Computed properties of ZrPbO4 (Cmmm)

ZrPbO4 was built from ZrSnO4 (Cmmm) by replacing Sn by Pb.

VASP relaxed the cell in r2SCAN, with PBE PAW potentials (O, Zr_sv, Pb_d), a 520 eV cutoff, Gaussian smearing of 0.02 eV. That geometry also served for the hybrid HSE06 (VASP).

Computing times, on virtual CPUs of a shared Intel Xeon server
Method | k-points | One run
r2SCAN (VASP) | 5×5×8 | not given
MS2 (GPAW) | 5×5×8 | 3.7 min on 2 CPUs
mTASK (VASP) | 5×5×8 | not given
HSE06 (VASP) | 3×3×5 | not given
RS-DDH (VASP) | 3×3×5 | not given
One run is the wall time to compute the 6-atom cell from scratch, at fixed geometry with those k-points, plus any analysis of its bands, orbitals and charges, which differs between methods. One run of RS-DDH (VASP) leaves out the run for its permittivity.

Spin-orbit coupling is left out of the gap, though the crystal holds Pb. A mobility here is the drift mobility that phonons alone allow, with no impurities, defects or alloy disorder; a Hall mobility can be 0.6 to 2 times that. It is from the Boltzmann equation at the r2SCAN geometry, with bands fitted to a separate HSE06 run and spin–orbit coupling added. The phonons and couplings are PBEsol's, as the program for them takes no meta-GGA. The phonons are adjusted to match the speeds of sound and zone-centre vibrations of r2SCAN (VASP), and PBEsol's permittivity is lowered by a rule tuned to measured ones. In tests with r2SCAN the mobility was 0.7 to 1.2 times the highest measured one for the purest crystals (Si, Ge, GaAs and InP). Across 33 crystals this ratio was typically 1.3, as it was with PBEsol, and between 0.8 and 5 in four cases out of five. A change of under about 10% can be numerical.

The crystal is orthorhombic (Cmmm). Its primitive cell in fractional coordinates:
a, b, c = 4.951, 4.951, 3.309 Å; α, β, γ = 90°, 90°, 90.34°
O 0.1873 0.1873 0.5
O 0.8127 0.8127 0.5
O 0.7001 0.2999 0
O 0.2999 0.7001 0
Zr 0 0 0
Pb 0.5 0.5 0.5

At 0 K, r2SCAN finds no imaginary vibration at the zone centre.

Band gap (eV): r2SCAN gives 1.38, HSE06 gives 2.43
Formation energy (eV/atom): r2SCAN gives −2.363
Volume per atom (Å³): r2SCAN gives 13.52
Electron mobility at 300 K (mean over directions), in cm²/(V s): r2SCAN gives 250

In r2SCAN the gap is direct; the valence edge is mainly O p; the conduction edge is mainly Pb s and O p. Local-orbital vdW-DF-cx in the program SIESTA disagrees on the band gap, giving 0.44 eV.